Relaxed structures: Cs3RbLi2P2

A uniaxial stress strained Cs3RbLi2P2 along [100]. Positive strain is tensile. Indices refer to the conventional cell of the ordered crystal (Pm). The atoms and the rest of the lattice relaxed, so that the only stress is the imposed one.

Cs3RbLi2P2 (Pm), relaxed in r2SCAN (our DFT code):
{"group": "Pm", "cell": {"a": 6.562, "b": 6.312, "c": 7.013, "beta": 107.84}, "sites": [["Cs", "1a", 0.0163, 0, 0.005], ["Cs", "1a", 0.6745, 0, 0.3345], ["Cs", "1b", 0.9412, 0.5, 0.6282], ["Li", "2c", 0.4762, 0.2499, 0.8143], ["P", "1a", 0.2594, 0, 0.5813], ["P", "1b", 0.689, 0.5, 0.0508], ["Rb", "1b", 0.2724, 0.5, 0.2965]]}

Cs3RbLi2P2 (Pm), relaxed in rev-vdW-DF2 (CP2K):
{"group": "Pm", "cell": {"a": 6.608, "b": 6.326, "c": 6.995, "beta": 107.91}, "sites": [["Cs", "1a", 0.0157, 0, 0.0051], ["Cs", "1a", 0.6721, 0, 0.3364], ["Cs", "1b", 0.9421, 0.5, 0.6282], ["Li", "2c", 0.4764, 0.2499, 0.814], ["P", "1a", 0.2564, 0, 0.5802], ["P", "1b", 0.6915, 0.5, 0.0523], ["Rb", "1b", 0.2746, 0.5, 0.2949]]}

Cs3RbLi2P2 (Pm), -3% uniaxial strain along [100], relaxed in r2SCAN (our DFT code):
{"group": "Pm", "cell": {"a": 6.369, "b": 6.297, "c": 7.193, "beta": 107.66}, "sites": [["Cs", "1a", 0.0235, 0, 0.001], ["Cs", "1a", 0.6793, 0, 0.3304], ["Cs", "1b", 0.9336, 0.5, 0.6318], ["Li", "2c", 0.4768, 0.2501, 0.8148], ["P", "1a", 0.2661, 0, 0.5816], ["P", "1b", 0.6831, 0.5, 0.0518], ["Rb", "1b", 0.2661, 0.5, 0.2989]]}

Cs3RbLi2P2 (Pm), -3% uniaxial strain along [100], relaxed in PBEsol (our DFT code):
{"group": "Pm", "cell": {"a": 6.343, "b": 6.189, "c": 6.991, "beta": 107.31}, "sites": [["Cs", "1a", 0.0188, 0, 0.0024], ["Cs", "1a", 0.6762, 0, 0.3333], ["Cs", "1b", 0.9371, 0.5, 0.6301], ["Li", "2c", 0.4764, 0.25, 0.8147], ["P", "1a", 0.2559, 0, 0.5779], ["P", "1b", 0.6927, 0.5, 0.0554], ["Rb", "1b", 0.2717, 0.5, 0.2966]]}

Cs3RbLi2P2 (Pm), -3% uniaxial strain along [100], relaxed in rev-vdW-DF2 (CP2K):
{"group": "Pm", "cell": {"a": 6.412, "b": 6.321, "c": 7.162, "beta": 107.79}, "sites": [["Cs", "1a", 0.0231, 0, 0.0013], ["Cs", "1a", 0.6767, 0, 0.3318], ["Cs", "1b", 0.9346, 0.5, 0.6318], ["Li", "2c", 0.4771, 0.25, 0.8145], ["P", "1a", 0.2626, 0, 0.5802], ["P", "1b", 0.686, 0.5, 0.0535], ["Rb", "1b", 0.268, 0.5, 0.2974]]}

Cs3RbLi2P2 (Pm), -1.5% uniaxial strain along [100], relaxed in r2SCAN (our DFT code):
{"group": "Pm", "cell": {"a": 6.467, "b": 6.308, "c": 7.098, "beta": 107.78}, "sites": [["Cs", "1a", 0.0199, 0, 0.0032], ["Cs", "1a", 0.6767, 0, 0.3324], ["Cs", "1b", 0.9375, 0.5, 0.6299], ["Li", "2c", 0.4765, 0.25, 0.8146], ["P", "1a", 0.2625, 0, 0.5813], ["P", "1b", 0.6864, 0.5, 0.0515], ["Rb", "1b", 0.2693, 0.5, 0.2977]]}

Cs3RbLi2P2 (Pm), -1.5% uniaxial strain along [100], relaxed in PBEsol (our DFT code):
{"group": "Pm", "cell": {"a": 6.441, "b": 6.192, "c": 6.907, "beta": 107.4}, "sites": [["Cs", "1a", 0.0153, 0, 0.0041], ["Cs", "1a", 0.6742, 0, 0.3356], ["Cs", "1b", 0.9407, 0.5, 0.6284], ["Li", "2c", 0.4761, 0.2499, 0.8145], ["P", "1a", 0.253, 0, 0.5777], ["P", "1b", 0.6952, 0.5, 0.055], ["Rb", "1b", 0.2746, 0.5, 0.2953]]}

Cs3RbLi2P2 (Pm), -1.5% uniaxial strain along [100], relaxed in rev-vdW-DF2 (CP2K):
{"group": "Pm", "cell": {"a": 6.511, "b": 6.328, "c": 7.073, "beta": 107.88}, "sites": [["Cs", "1a", 0.0194, 0, 0.0034], ["Cs", "1a", 0.6742, 0, 0.3341], ["Cs", "1b", 0.9385, 0.5, 0.6299], ["Li", "2c", 0.4768, 0.25, 0.8143], ["P", "1a", 0.2592, 0, 0.5801], ["P", "1b", 0.6891, 0.5, 0.053], ["Rb", "1b", 0.2713, 0.5, 0.296]]}

Cs3RbLi2P2 (Pm), +1.5% uniaxial strain along [100], relaxed in r2SCAN (our DFT code):
{"group": "Pm", "cell": {"a": 6.663, "b": 6.306, "c": 6.934, "beta": 107.79}, "sites": [["Cs", "1a", 0.0124, 0, 0.0065], ["Cs", "1a", 0.6726, 0, 0.3372], ["Cs", "1b", 0.9445, 0.5, 0.6259], ["Li", "2c", 0.4756, 0.2498, 0.8143], ["P", "1a", 0.257, 0, 0.5815], ["P", "1b", 0.6911, 0.5, 0.0498], ["Rb", "1b", 0.2764, 0.5, 0.2956]]}

Cs3RbLi2P2 (Pm), +1.5% uniaxial strain along [100], relaxed in PBEsol (our DFT code):
{"group": "Pm", "cell": {"a": 6.637, "b": 6.173, "c": 6.762, "beta": 107.31}, "sites": [["Cs", "1a", 0.0088, 0, 0.0076], ["Cs", "1a", 0.6707, 0, 0.3403], ["Cs", "1b", 0.9473, 0.5, 0.625], ["Li", "2c", 0.4752, 0.2497, 0.8141], ["P", "1a", 0.2488, 0, 0.5779], ["P", "1b", 0.6982, 0.5, 0.0531], ["Rb", "1b", 0.2811, 0.5, 0.293]]}

Cs3RbLi2P2 (Pm), +1.5% uniaxial strain along [100], relaxed in rev-vdW-DF2 (CP2K):
{"group": "Pm", "cell": {"a": 6.708, "b": 6.318, "c": 6.92, "beta": 107.86}, "sites": [["Cs", "1a", 0.0119, 0, 0.0066], ["Cs", "1a", 0.6703, 0, 0.3391], ["Cs", "1b", 0.9455, 0.5, 0.6262], ["Li", "2c", 0.4758, 0.2498, 0.8139], ["P", "1a", 0.2541, 0, 0.5805], ["P", "1b", 0.6933, 0.5, 0.0512], ["Rb", "1b", 0.2784, 0.5, 0.2937]]}

Cs3RbLi2P2 (Pm), +3% uniaxial strain along [100], relaxed in r2SCAN (our DFT code):
{"group": "Pm", "cell": {"a": 6.761, "b": 6.299, "c": 6.858, "beta": 107.73}, "sites": [["Cs", "1a", 0.0091, 0, 0.0081], ["Cs", "1a", 0.6706, 0, 0.3397], ["Cs", "1b", 0.9482, 0.5, 0.6246], ["Li", "2c", 0.4752, 0.2497, 0.814], ["P", "1a", 0.2547, 0, 0.5819], ["P", "1b", 0.6924, 0.5, 0.0485], ["Rb", "1b", 0.2797, 0.5, 0.2943]]}

Cs3RbLi2P2 (Pm), +3% uniaxial strain along [100], relaxed in PBEsol (our DFT code):
{"group": "Pm", "cell": {"a": 6.691, "b": 6.164, "c": 6.735, "beta": 107.23}, "sites": [["Cs", "1a", 0.0089, 0, 0.0054], ["Cs", "1a", 0.3434, 0, 0.6693], ["Cs", "1b", 0.6234, 0.5, 0.9505], ["Li", "2c", 0.8139, 0.2496, 0.4747], ["P", "1a", 0.5785, 0, 0.2473], ["P", "1b", 0.0517, 0.5, 0.6989], ["Rb", "1b", 0.2915, 0.5, 0.2844]]}

Cs3RbLi2P2 (Pm), +3% uniaxial strain along [100], relaxed in rev-vdW-DF2 (CP2K):
{"group": "Pm", "cell": {"a": 6.807, "b": 6.31, "c": 6.848, "beta": 107.77}, "sites": [["Cs", "1a", 0.0083, 0, 0.0081], ["Cs", "1a", 0.6685, 0, 0.3421], ["Cs", "1b", 0.949, 0.5, 0.6246], ["Li", "2c", 0.4754, 0.2497, 0.8138], ["P", "1a", 0.2522, 0, 0.581], ["P", "1b", 0.6946, 0.5, 0.0498], ["Rb", "1b", 0.2818, 0.5, 0.2919]]}

Cs3RbLi2P2 (Pm), +3% uniaxial strain along [100], other dimensions held, relaxed in r2SCAN (our DFT code):
{"group": "Pm", "cell": {"a": 6.762, "b": 6.311, "c": 7.029, "beta": 108.3}, "sites": [["Cs", "1a", 0.0101, 0, 0.0074], ["Cs", "1a", 0.6727, 0, 0.3359], ["Cs", "1b", 0.9467, 0.5, 0.6255], ["Li", "2c", 0.4757, 0.2498, 0.8141], ["P", "1a", 0.2572, 0, 0.5813], ["P", "1b", 0.6912, 0.5, 0.0493], ["Rb", "1b", 0.2758, 0.5, 0.2977]]}

Cs3RbLi2P2 (Pm), +3% uniaxial strain along [100], other dimensions held, relaxed in PBEsol (our DFT code):
{"group": "Pm", "cell": {"a": 6.735, "b": 6.188, "c": 6.848, "beta": 107.91}, "sites": [["Cs", "1a", 0.0062, 0, 0.0082], ["Cs", "1a", 0.6709, 0, 0.3392], ["Cs", "1b", 0.9493, 0.5, 0.6241], ["Li", "2c", 0.4752, 0.2497, 0.814], ["P", "1a", 0.2491, 0, 0.5779], ["P", "1b", 0.6982, 0.5, 0.0526], ["Rb", "1b", 0.2811, 0.5, 0.2951]]}

Cs3RbLi2P2 (Pm), +3% uniaxial strain along [100], other dimensions held, relaxed in rev-vdW-DF2 (CP2K):
{"group": "Pm", "cell": {"a": 6.808, "b": 6.327, "c": 7.013, "beta": 108.4}, "sites": [["Cs", "1a", 0.0095, 0, 0.0073], ["Cs", "1a", 0.6703, 0, 0.3379], ["Cs", "1b", 0.9476, 0.5, 0.6258], ["Li", "2c", 0.4759, 0.2497, 0.8137], ["P", "1a", 0.2545, 0, 0.5802], ["P", "1b", 0.6934, 0.5, 0.0507], ["Rb", "1b", 0.278, 0.5, 0.2957]]}
